Relaxed structures: Sb4S3Te3

Films of Sb4S3Te3 with (010) faces were cut to different thicknesses. Each has the bulk's composition, and bare surfaces. Indices refer to the conventional cell of the ordered crystal (C2/m). The in-plane lattice was held at the bulk's, and all atoms relaxed.

Sb4S3Te3 (C2/m), relaxed in LDA (VASP):
{"group": "C2/m", "cell": {"a": 19.047, "b": 4.063, "c": 7.025, "beta": 96.15}, "sites": [["S", "2d", 0, 0.5, 0.5], ["S", "4i", 0.1747, 0, 0.388], ["Sb", "4i", 0.0939, 0, 0.6708], ["Sb", "4i", 0.1024, 0.5, 0.2121], ["Te", "2a", 0, 0, 0], ["Te", "4i", 0.1865, 0.5, 0.8765]]}

The (010) surface of Sb4S3Te3 (C2/m), 4.1 Å film, relaxed in LDA (VASP):
20
Lattice="7.0254 0.0055 0 -2.0563 18.9397 0 0 0 15.041" pbc="T T F"
Sb 0.814 1.703 6.118
Te 5.553 3.367 6.143
Te -0.584 15.578 6.143
Sb 4.156 17.242 6.118
S 3.513 0.003 6.284
Te -1.028 9.47 6.833
Sb 1.886 7.66 7.165
Sb 3.084 11.285 7.165
S 2.113 3.267 7.423
S 2.856 15.678 7.423
S 3.884 6.209 7.618
S 1.085 12.737 7.618
Sb 4.112 1.815 7.876
Sb 0.857 17.13 7.876
Te 0 0 8.208
S 2.485 9.473 8.757
Te 0.444 6.108 8.898
Sb 5.184 7.773 8.923
Sb -0.215 11.173 8.923
Te 4.525 12.837 8.898

The (010) surface of Sb4S3Te3 (C2/m), 6.1 Å film, relaxed in LDA (VASP):
30
Lattice="7.0254 0.0055 0 -2.0563 18.9397 0 0 0 17.0819" pbc="T T F"
Te -1.028 9.47 6.491
Sb 0.944 2.061 6.563
Sb 1.725 7.746 6.586
Sb 3.245 11.199 6.586
Sb 4.025 16.884 6.563
Te 5.833 3.726 6.675
S 3.69 6.354 6.711
S 1.279 12.591 6.711
Te -0.864 15.219 6.675
S 3.513 0.003 6.759
Te 0 0 8.541
Sb 4.361 1.58 8.541
S 2.153 3.087 8.541
Te 0.432 6.017 8.541
Sb 5.008 7.645 8.541
S 2.485 9.473 8.541
Sb -0.039 11.301 8.541
Te 4.537 12.928 8.541
S 2.816 15.858 8.541
Sb 0.608 17.365 8.541
S 3.513 0.003 10.323
Te 5.833 3.726 10.407
S 3.69 6.354 10.371
S 1.279 12.591 10.371
Te -0.864 15.219 10.407
Sb 0.944 2.061 10.519
Sb 1.725 7.746 10.496
Sb 3.245 11.199 10.496
Sb 4.025 16.884 10.519
Te -1.028 9.47 10.591

The (010) surface of Sb4S3Te3 (C2/m), 8.2 Å film, relaxed in LDA (VASP):
40
Lattice="7.0254 0.0055 0 -2.0563 18.9397 0 0 0 19.1229" pbc="T T F"
Sb 1.002 1.854 5.721
Sb 3.968 17.091 5.721
Te 5.693 3.479 5.829
Te -0.724 15.466 5.829
S 3.513 0.003 5.939
S 2.197 3.248 7.294
Sb 1.821 7.755 7.295
Sb 3.148 11.191 7.295
S 2.772 15.697 7.294
Te -1.028 9.47 7.352
S 3.79 6.202 7.462
S 1.179 12.743 7.462
Sb 4.311 1.8 7.556
Sb 0.658 17.145 7.556
Te 0 0 7.659
Te 0.426 5.965 8.925
Te 4.543 12.981 8.925
S 2.485 9.473 9.036
Sb 5.019 7.475 9.143
Sb -0.05 11.47 9.143
Sb 0.978 2 9.98
Sb 3.991 16.945 9.98
S 3.513 0.003 10.087
Te 5.571 3.511 10.198
Te -0.602 15.434 10.198
Te -1.028 9.47 11.464
Sb 1.686 7.675 11.567
Sb 3.283 11.27 11.567
S 2.207 3.274 11.661
S 2.762 15.672 11.661
Te 0 0 11.771
Sb 4.177 1.721 11.828
S 3.8 6.227 11.829
S 1.169 12.718 11.829
Sb 0.793 17.224 11.828
S 2.485 9.473 13.184
Te 0.304 5.996 13.294
Te 4.665 12.949 13.294
Sb 4.996 7.621 13.402
Sb -0.027 11.324 13.402
